Relaxed structures: LiH

In LiH, every Li atom was replaced by Na or K. Each began in the structure of LiH, and the atoms and the lattice relaxed within its symmetry.

LiH (Fm-3m), relaxed in PBE (VASP):
{"group": "Fm-3m", "cell": {"a": 3.998}, "sites": [["H", "4b", 0, 0, 0.5], ["Li", "4a", 0, 0, 0]]}

LiH (Fm-3m), relaxed in PBE+D3 (Quantum ESPRESSO):
{"group": "Fm-3m", "cell": {"a": 3.913}, "sites": [["H", "4b", 0, 0, 0.5], ["Li", "4a", 0, 0, 0]]}

NaH (Fm-3m), relaxed in PBE (VASP):
{"group": "Fm-3m", "cell": {"a": 4.83}, "sites": [["H", "4b", 0, 0, 0.5], ["Na", "4a", 0, 0, 0]]}

NaH (Fm-3m), relaxed in PBE+D3 (Quantum ESPRESSO):
{"group": "Fm-3m", "cell": {"a": 4.746}, "sites": [["H", "4b", 0, 0, 0.5], ["Na", "4a", 0, 0, 0]]}

KH (Fm-3m), relaxed in PBE (VASP):
{"group": "Fm-3m", "cell": {"a": 5.695}, "sites": [["H", "4b", 0, 0, 0.5], ["K", "4a", 0, 0, 0]]}

KH (Fm-3m), relaxed in PBE+D3 (Quantum ESPRESSO):
{"group": "Fm-3m", "cell": {"a": 5.641}, "sites": [["H", "4b", 0, 0, 0.5], ["K", "4a", 0, 0, 0]]}
